Relaxed structures: AgZn2GaSe4

A uniaxial stress strained AgZn2GaSe4 along [110]. Positive strain is tensile. Indices refer to the conventional cell of the ordered crystal (I-42m). On the tetragonal axes of the simpler crystal in which Ga and Ag aren't told apart, [110] is of the type <100>. The atoms and the rest of the lattice relaxed, so that the only stress is the imposed one.

AgZn2GaSe4 (I-42m), relaxed in HSE06:
{"group": "I-42m", "cell": {"a": 5.852, "c": 11.262}, "sites": [["Ag", "2a", 0, 0, 0], ["Ga", "2b", 0, 0, 0.5], ["Se", "8i", 0.2341, 0.2341, 0.6287], ["Zn", "4d", 0, 0.5, 0.25]]}

AgZn2GaSe4 (I-42m), relaxed in r2SCAN+D4:
{"group": "I-42m", "cell": {"a": 5.801, "c": 11.161}, "sites": [["Ag", "2a", 0, 0, 0], ["Ga", "2b", 0, 0, 0.5], ["Se", "8i", 0.2349, 0.2349, 0.6293], ["Zn", "4d", 0, 0.5, 0.25]]}

AgZn2GaSe4 (I-42m), -2.4% uniaxial strain along [110], relaxed in HSE06:
{"group": "Fmm2", "cell": {"a": 8.077, "b": 8.278, "c": 11.43}, "sites": [["Ag", "4a", 0, 0, 0.9969], ["Ga", "4a", 0, 0, 0.4999], ["Se", "8c", 0, 0.2337, 0.3726], ["Se", "8d", 0.2355, 0, 0.6299], ["Zn", "8b", 0.25, 0.25, 0.2491]]}

AgZn2GaSe4 (I-42m), -2.4% uniaxial strain along [110], relaxed in PBEsol:
{"group": "Fmm2", "cell": {"a": 7.962, "b": 8.16, "c": 11.373}, "sites": [["Ag", "4a", 0, 0, 0.997], ["Ga", "4a", 0, 0, 0.4998], ["Se", "8c", 0, 0.2373, 0.3724], ["Se", "8d", 0.2389, 0, 0.6301], ["Zn", "8b", 0.25, 0.25, 0.249]]}

AgZn2GaSe4 (I-42m), -2.4% uniaxial strain along [110], relaxed in r2SCAN:
{"group": "Fmm2", "cell": {"a": 8.039, "b": 8.238, "c": 11.383}, "sites": [["Ag", "4a", 0, 0, 0.9967], ["Ga", "4a", 0, 0, 0.5], ["Se", "8c", 0, 0.2342, 0.3721], ["Se", "8d", 0.2361, 0, 0.6304], ["Zn", "8b", 0.25, 0.25, 0.2491]]}

AgZn2GaSe4 (I-42m), -2.4% uniaxial strain along [110], relaxed in r2SCAN+D4:
{"group": "Fmm2", "cell": {"a": 8.007, "b": 8.205, "c": 11.337}, "sites": [["Ag", "4a", 0, 0, 0.9964], ["Ga", "4a", 0, 0, 0.5001], ["Se", "8c", 0, 0.2343, 0.3721], ["Se", "8d", 0.2364, 0, 0.6305], ["Zn", "8b", 0.25, 0.25, 0.2491]]}

AgZn2GaSe4 (I-42m), -1.2% uniaxial strain along [110], relaxed in HSE06:
{"group": "Fmm2", "cell": {"a": 8.177, "b": 8.276, "c": 11.347}, "sites": [["Ag", "4a", 0, 0, 0.9986], ["Ga", "4a", 0, 0, 0.4999], ["Se", "8c", 0, 0.2339, 0.3719], ["Se", "8d", 0.2347, 0, 0.6293], ["Zn", "8b", 0.25, 0.25, 0.2496]]}

AgZn2GaSe4 (I-42m), -1.2% uniaxial strain along [110], relaxed in PBEsol:
{"group": "Fmm2", "cell": {"a": 8.06, "b": 8.158, "c": 11.288}, "sites": [["Ag", "4a", 0, 0, 0.9986], ["Ga", "4a", 0, 0, 0.4999], ["Se", "8c", 0, 0.2376, 0.3717], ["Se", "8d", 0.2383, 0, 0.6295], ["Zn", "8b", 0.25, 0.25, 0.2495]]}

AgZn2GaSe4 (I-42m), -1.2% uniaxial strain along [110], relaxed in r2SCAN:
{"group": "Fmm2", "cell": {"a": 8.138, "b": 8.237, "c": 11.298}, "sites": [["Ag", "4a", 0, 0, 0.9984], ["Ga", "4a", 0, 0, 0.5], ["Se", "8c", 0, 0.2345, 0.3714], ["Se", "8d", 0.2354, 0, 0.6298], ["Zn", "8b", 0.25, 0.25, 0.2496]]}

AgZn2GaSe4 (I-42m), -1.2% uniaxial strain along [110], relaxed in r2SCAN+D4:
{"group": "Fmm2", "cell": {"a": 8.105, "b": 8.204, "c": 11.25}, "sites": [["Ag", "4a", 0, 0, 0.9983], ["Ga", "4a", 0, 0, 0.5], ["Se", "8c", 0, 0.2347, 0.3714], ["Se", "8d", 0.2356, 0, 0.6299], ["Zn", "8b", 0.25, 0.25, 0.2496]]}

AgZn2GaSe4 (I-42m), +1.2% uniaxial strain along [110], relaxed in HSE06:
{"group": "Fmm2", "cell": {"a": 8.276, "b": 8.375, "c": 11.175}, "sites": [["Ag", "4a", 0, 0, 0.9987], ["Ga", "4a", 0, 0, 0.4999], ["Se", "8c", 0, 0.2335, 0.3718], ["Se", "8d", 0.2342, 0, 0.6293], ["Zn", "8b", 0.25, 0.25, 0.2496]]}

AgZn2GaSe4 (I-42m), +1.2% uniaxial strain along [110], relaxed in PBEsol:
{"group": "Fmm2", "cell": {"a": 8.158, "b": 8.255, "c": 11.11}, "sites": [["Ag", "4a", 0, 0, 0.9988], ["Ga", "4a", 0, 0, 0.4997], ["Se", "8c", 0, 0.2373, 0.3717], ["Se", "8d", 0.2378, 0, 0.6295], ["Zn", "8b", 0.25, 0.25, 0.2495]]}

AgZn2GaSe4 (I-42m), +1.2% uniaxial strain along [110], relaxed in r2SCAN:
{"group": "Fmm2", "cell": {"a": 8.237, "b": 8.336, "c": 11.12}, "sites": [["Ag", "4a", 0, 0, 0.9986], ["Ga", "4a", 0, 0, 0.4999], ["Se", "8c", 0, 0.2341, 0.3713], ["Se", "8d", 0.2349, 0, 0.6299], ["Zn", "8b", 0.25, 0.25, 0.2496]]}

AgZn2GaSe4 (I-42m), +1.2% uniaxial strain along [110], relaxed in r2SCAN+D4:
{"group": "Fmm2", "cell": {"a": 8.205, "b": 8.302, "c": 11.069}, "sites": [["Ag", "4a", 0, 0, 0.9985], ["Ga", "4a", 0, 0, 0.4999], ["Se", "8c", 0, 0.2343, 0.3713], ["Se", "8d", 0.2351, 0, 0.63], ["Zn", "8b", 0.25, 0.25, 0.2496]]}

AgZn2GaSe4 (I-42m), +2.4% uniaxial strain along [110], relaxed in HSE06:
{"group": "Fmm2", "cell": {"a": 8.278, "b": 8.475, "c": 11.087}, "sites": [["Ag", "4a", 0, 0, 0.9977], ["Ga", "4a", 0, 0, 0.4996], ["Se", "8c", 0, 0.233, 0.3723], ["Se", "8d", 0.2342, 0, 0.6299], ["Zn", "8b", 0.25, 0.25, 0.2492]]}

AgZn2GaSe4 (I-42m), +2.4% uniaxial strain along [110], relaxed in PBEsol:
{"group": "Fmm2", "cell": {"a": 8.159, "b": 8.353, "c": 11.019}, "sites": [["Ag", "4a", 0, 0, 0.9978], ["Ga", "4a", 0, 0, 0.4994], ["Se", "8c", 0, 0.237, 0.3722], ["Se", "8d", 0.2378, 0, 0.6301], ["Zn", "8b", 0.25, 0.25, 0.2491]]}

AgZn2GaSe4 (I-42m), +2.4% uniaxial strain along [110], relaxed in r2SCAN:
{"group": "Fmm2", "cell": {"a": 8.239, "b": 8.434, "c": 11.028}, "sites": [["Ag", "4a", 0, 0, 0.9974], ["Ga", "4a", 0, 0, 0.4997], ["Se", "8c", 0, 0.2336, 0.3718], ["Se", "8d", 0.235, 0, 0.6305], ["Zn", "8b", 0.25, 0.25, 0.2492]]}

AgZn2GaSe4 (I-42m), +2.4% uniaxial strain along [110], relaxed in r2SCAN+D4:
{"group": "Fmm2", "cell": {"a": 8.208, "b": 8.401, "c": 10.975}, "sites": [["Ag", "4a", 0, 0, 0.9972], ["Ga", "4a", 0, 0, 0.4997], ["Se", "8c", 0, 0.2338, 0.3718], ["Se", "8d", 0.2352, 0, 0.6306], ["Zn", "8b", 0.25, 0.25, 0.2491]]}

AgZn2GaSe4 (I-42m), +2.4% uniaxial strain along [110], other dimensions held, relaxed in HSE06:
{"group": "Fmm2", "cell": {"a": 8.276, "b": 8.475, "c": 11.262}, "sites": [["Ag", "4a", 0, 0, 0.9977], ["Ga", "4a", 0, 0, 0.4997], ["Se", "8c", 0, 0.2328, 0.3724], ["Se", "8d", 0.2341, 0, 0.6297], ["Zn", "8b", 0.25, 0.25, 0.2492]]}

AgZn2GaSe4 (I-42m), +2.4% uniaxial strain along [110], other dimensions held, relaxed in PBEsol:
{"group": "Fmm2", "cell": {"a": 8.158, "b": 8.353, "c": 11.2}, "sites": [["Ag", "4a", 0, 0, 0.9978], ["Ga", "4a", 0, 0, 0.4995], ["Se", "8c", 0, 0.2369, 0.3723], ["Se", "8d", 0.2379, 0, 0.6299], ["Zn", "8b", 0.25, 0.25, 0.2491]]}

AgZn2GaSe4 (I-42m), +2.4% uniaxial strain along [110], other dimensions held, relaxed in r2SCAN:
{"group": "Fmm2", "cell": {"a": 8.237, "b": 8.434, "c": 11.212}, "sites": [["Ag", "4a", 0, 0, 0.9974], ["Ga", "4a", 0, 0, 0.4998], ["Se", "8c", 0, 0.2335, 0.3719], ["Se", "8d", 0.2349, 0, 0.6303], ["Zn", "8b", 0.25, 0.25, 0.2492]]}

AgZn2GaSe4 (I-42m), +2.4% uniaxial strain along [110], other dimensions held, relaxed in r2SCAN+D4:
{"group": "Fmm2", "cell": {"a": 8.204, "b": 8.401, "c": 11.16}, "sites": [["Ag", "4a", 0, 0, 0.9971], ["Ga", "4a", 0, 0, 0.4998], ["Se", "8c", 0, 0.2337, 0.3719], ["Se", "8d", 0.2352, 0, 0.6304], ["Zn", "8b", 0.25, 0.25, 0.2492]]}
